Computed properties of Lu2W2C3 (C2/m)

Lu2W2C3 was derived from Lu2Mo2C3 (C2/m) by replacing Mo by W.

Method
Structure relaxed by r2SCAN in the program VASP. Relaxed separately: PBEsol (VASP) and the machine-learned potential SevenNet-l3i5.

Computing times, on virtual CPUs of a shared Intel Xeon server
Method | k-points | One run
r2SCAN (VASP) | 11×11×7 | not given
r2SCAN (GPAW) | 11×11×7 | 11 min on 8 CPUs
PBEsol (VASP) | 11×11×7 | not given
SevenNet-l3i5 | n/a | under 1 s on 1 CPU
One run is the wall time to compute the 7-atom cell from scratch, at fixed geometry with those k-points, plus any analysis of its bands, orbitals and charges, which differs between methods.

The formation energy's elemental references include diamond-cubic C. The density of states is a broadened average over interpolated bands, and can be 20% or more from the value at the Fermi level itself.

Structure
The crystal is monoclinic (C2/m). Its primitive cell in extended XYZ format, in Å:
7
Lattice="1.662 5.6219 0.0254 -1.662 5.6219 0.0254 0 -1.8404 5.2667" pbc="T T T"
C 0 0 0
C 0 2.567 1.315
C 0 6.837 4.002
W 0 0.064 4.567
W 0 9.34 0.75
Lu 0 3.07 3.598
Lu 0 6.334 1.72

Properties
Method | Formation energy (eV/atom) | Volume per atom (Å³) | Bulk modulus (GPa) | Density of states at E_F (states/eV per atom)
r2SCAN | −0.459 | 14.08 | n/a | 0.28
PBEsol | −0.386 | 13.73 | n/a | 0.29
SevenNet-l3i5 | −0.403 | 14.13 | 163 | n/a

It has no band gap in r2SCAN.

Stability
At 0 K, SevenNet-l3i5 finds no imaginary vibration in a supercell of 56 atoms.